Relaxed structures: La2Au2SnAs

Films of La2Au2SnAs with (11-20) faces were cut to different thicknesses. Each has the bulk's composition, and bare surfaces. Indices refer to the conventional cell of the ordered crystal (P-6m2). The in-plane lattice was held at the bulk's, and all atoms relaxed.

La2Au2SnAs (P-6m2), relaxed in PBE (Quantum ESPRESSO):
{"group": "P-6m2", "cell": {"a": 4.673, "c": 8.128}, "sites": [["As", "1f", "2/3", "1/3", 0.5], ["Au", "1b", 0, 0, 0.5], ["Au", "1e", "2/3", "1/3", 0], ["La", "2h", "1/3", "2/3", 0.2568], ["Sn", "1a", 0, 0, 0]]}

The (11-20) surface of La2Au2SnAs (P-6m2), 4.7 Å film, relaxed in PBE (Quantum ESPRESSO):
12
Lattice="8.1272 0 0 0 8.094 0 0 0 15.3391" pbc="T T F"
Sn 0 1.245 6.104
Au 4.064 1.303 6.252
As 4.064 4.229 6.547
Au 0 4.042 6.655
La 2.165 6.732 6.992
La 5.963 6.732 6.992
La 2.165 2.685 8.347
La 5.963 2.685 8.347
Au 0 8.089 8.684
As 4.064 0.182 8.792
Au 4.064 5.35 9.087
Sn 0 5.292 9.235

The (11-20) surface of La2Au2SnAs (P-6m2), 7.0 Å film, relaxed in PBE (Quantum ESPRESSO):
18
Lattice="8.1272 0 0 0 8.094 0 0 0 17.6781" pbc="T T F"
Sn 0 1.159 6.144
Au 4.064 1.475 6.393
As 4.064 4.279 6.466
La 2.202 6.804 6.691
La 5.925 6.804 6.691
Au 0 3.782 6.788
Au 0 0.316 8.839
La 2.143 2.601 8.839
La 5.984 2.601 8.839
Au 4.064 5.18 8.839
Sn 0 5.621 8.839
As 4.064 7.921 8.839
Au 0 3.782 10.89
La 2.202 6.804 10.988
La 5.925 6.804 10.988
As 4.064 4.279 11.212
Au 4.064 1.475 11.286
Sn 0 1.159 11.534

The (11-20) surface of La2Au2SnAs (P-6m2), 9.4 Å film, relaxed in PBE (Quantum ESPRESSO):
24
Lattice="8.1272 0 0 0 8.094 0 0 0 20.0172" pbc="T T F"
Sn 0 1.193 6.055
Au 4.064 1.303 6.209
Au 0 3.855 6.64
As 4.064 4.362 6.648
La 2.187 6.846 6.784
La 5.94 6.846 6.784
La 2.153 2.636 8.532
La 5.974 2.636 8.532
Au 0 0.172 8.727
Sn 0 5.499 8.888
As 4.064 7.896 8.935
Au 4.064 5.321 9.054
Au 4.064 1.274 10.963
Sn 0 1.452 11.129
As 4.064 3.849 11.083
Au 0 4.219 11.29
La 2.153 6.683 11.486
La 5.974 6.683 11.486
La 2.187 2.799 13.233
La 5.94 2.799 13.233
As 4.064 0.315 13.369
Au 0 7.902 13.377
Au 4.064 5.35 13.808
Sn 0 5.24 13.962
